Relaxed structures: In5Al2As5Sb2

In In5Al2As5Sb2, every Sb atom was replaced by P or Bi. Each began in the structure of In5Al2As5Sb2, and the atoms and the lattice relaxed within its symmetry.

In5Al2As5Sb2 (R3m), relaxed in PBEsol (our DFT code):
{"group": "R3m", "cell": {"a": 4.315, "c": 73.944}, "sites": [["Al", "3a", 0, 0, 0.4639], ["Al", "3a", 0, 0, 0.8925], ["As", "3a", 0, 0, 0.2826], ["As", "3a", 0, 0, 0.4307], ["As", "3a", 0, 0, 0.5682], ["As", "3a", 0, 0, 0.7166], ["As", "3a", 0, 0, 0.8593], ["In", "3a", 0, 0, 0.0382], ["In", "3a", 0, 0, 0.1808], ["In", "3a", 0, 0, 0.318], ["In", "3a", 0, 0, 0.604], ["In", "3a", 0, 0, 0.7523], ["Sb", "3a", 0, 0, 0.0001], ["Sb", "3a", 0, 0, 0.1427]]}

In5Al2As5Sb2 (R3m), relaxed in LDA (CP2K):
{"group": "R3m", "cell": {"a": 4.284, "c": 73.388}, "sites": [["Al", "3a", 0, 0, 0.464], ["Al", "3a", 0, 0, 0.8924], ["As", "3a", 0, 0, 0.2827], ["As", "3a", 0, 0, 0.4308], ["As", "3a", 0, 0, 0.5682], ["As", "3a", 0, 0, 0.7166], ["As", "3a", 0, 0, 0.8593], ["In", "3a", 0, 0, 0.0381], ["In", "3a", 0, 0, 0.1807], ["In", "3a", 0, 0, 0.3181], ["In", "3a", 0, 0, 0.6041], ["In", "3a", 0, 0, 0.7523], ["Sb", "3a", 0, 0, 0.0001], ["Sb", "3a", 0, 0, 0.1426]]}

In5Al2As5P2 (R3m), relaxed in r2SCAN (our DFT code):
{"group": "R3m", "cell": {"a": 4.187, "c": 72.003}, "sites": [["Al", "3a", 0, 0, 0.1085], ["Al", "3a", 0, 0, 0.534], ["As", "3a", 0, 0, 0.1425], ["As", "3a", 0, 0, 0.2844], ["As", "3a", 0, 0, 0.4317], ["As", "3a", 0, 0, 0.568], ["As", "3a", 0, 0, 0.7149], ["In", "3a", 0, 0, 0.2479], ["In", "3a", 0, 0, 0.3949], ["In", "3a", 0, 0, 0.6783], ["In", "3a", 0, 0, 0.8226], ["In", "3a", 0, 0, 0.9644], ["P", "3a", 0, 0, 0.8582], ["P", "3a", 0, 0, 0.9998]]}

In5Al2As5P2 (R3m), relaxed in PBEsol (our DFT code):
{"group": "R3m", "cell": {"a": 4.176, "c": 71.703}, "sites": [["Al", "3a", 0, 0, 0.4661], ["Al", "3a", 0, 0, 0.8915], ["As", "3a", 0, 0, 0.2852], ["As", "3a", 0, 0, 0.432], ["As", "3a", 0, 0, 0.5683], ["As", "3a", 0, 0, 0.7156], ["As", "3a", 0, 0, 0.8574], ["In", "3a", 0, 0, 0.0356], ["In", "3a", 0, 0, 0.1774], ["In", "3a", 0, 0, 0.3218], ["In", "3a", 0, 0, 0.6052], ["In", "3a", 0, 0, 0.7521], ["P", "3a", 0, 0, 0.0001], ["P", "3a", 0, 0, 0.1417]]}

In5Al2As5P2 (R3m), relaxed in LDA (CP2K):
{"group": "R3m", "cell": {"a": 4.148, "c": 71.226}, "sites": [["Al", "3a", 0, 0, 0.4661], ["Al", "3a", 0, 0, 0.8916], ["As", "3a", 0, 0, 0.2851], ["As", "3a", 0, 0, 0.432], ["As", "3a", 0, 0, 0.5683], ["As", "3a", 0, 0, 0.7156], ["As", "3a", 0, 0, 0.8575], ["In", "3a", 0, 0, 0.0356], ["In", "3a", 0, 0, 0.1774], ["In", "3a", 0, 0, 0.3218], ["In", "3a", 0, 0, 0.6051], ["In", "3a", 0, 0, 0.7521], ["P", "3a", 0, 0, 0.0001], ["P", "3a", 0, 0, 0.1417]]}

In5Al2As5Bi2 (R3m), relaxed in PBEsol (our DFT code):
{"group": "R3m", "cell": {"a": 4.349, "c": 74.735}, "sites": [["Al", "3a", 0, 0, 0.4634], ["Al", "3a", 0, 0, 0.8927], ["As", "3a", 0, 0, 0.2816], ["As", "3a", 0, 0, 0.4305], ["As", "3a", 0, 0, 0.568], ["As", "3a", 0, 0, 0.7171], ["As", "3a", 0, 0, 0.8599], ["Bi", "3a", 0, 0, 0.0003], ["Bi", "3a", 0, 0, 0.1431], ["In", "3a", 0, 0, 0.0391], ["In", "3a", 0, 0, 0.1818], ["In", "3a", 0, 0, 0.3166], ["In", "3a", 0, 0, 0.6034], ["In", "3a", 0, 0, 0.7525]]}
